W3In (Pm-3n)

W3In was built from Ta3In (Pm-3n) by replacing Ta by W.

Method
r2SCAN: meta-GGA DFT (our DFT code), gave the structure
HSE06: hybrid DFT (our DFT code), relaxed for itself

Computing times, on virtual CPUs of a shared AMD EPYC server
Method | k-points | One run
r2SCAN (our DFT code) | 7×7×7 | 23 s on 1 CPU
r2SCAN (GPAW) | 7×7×7 | not given
r2SCAN (our DFT code, second run) | 7×7×7 | 16 s on 1 CPU
MS-PBEl (VASP) | 7×7×7 | not given
HSE06 (our DFT code) | 6×6×6 | 39 s on 4 CPUs
HSE12s (our DFT code) | 6×6×6 | 41 s on 4 CPUs
One run is the wall time to compute the 8-atom cell from scratch, at fixed geometry with those k-points, plus any analysis of its bands, orbitals and charges, which differs between methods.

HSE06 tends to make a metal's bands too wide and its moments too large, so a GGA is often nearer to measurement.

Properties
Method | Formation energy (eV/atom) | Volume per atom (Å³) | Bulk modulus (GPa)
r2SCAN | 0.393 | 16.63 | n/a
HSE06 | 0.436 | 16.54 | 260

It has no band gap in r2SCAN, and the states at the Fermi level are mainly W d. It has none in HSE06 or HSE12s either.

Stability
At 0 K, PBEsol in our DFT code finds no imaginary vibration in a supercell of 64 atoms. In r2SCAN it is unstable against its elements.

Structure
The crystal is cubic (Pm-3n). Its primitive cell in JSON:
{"lattice_angstrom": [[5.1053, 0.0, 0.0], [0.0, 5.1053, 0.0], [0.0, 0.0, 5.1053]], "species": ["In", "In", "W", "W", "W", "W", "W", "W"], "fractional": [[0.0, 0.0, 0.0], [0.5, 0.5, 0.5], [0.25, 0.0, 0.5], [0.75, 0.0, 0.5], [0.5, 0.75, 0.0], [0.5, 0.25, 0.0], [0.0, 0.5, 0.75], [0.0, 0.5, 0.25]]}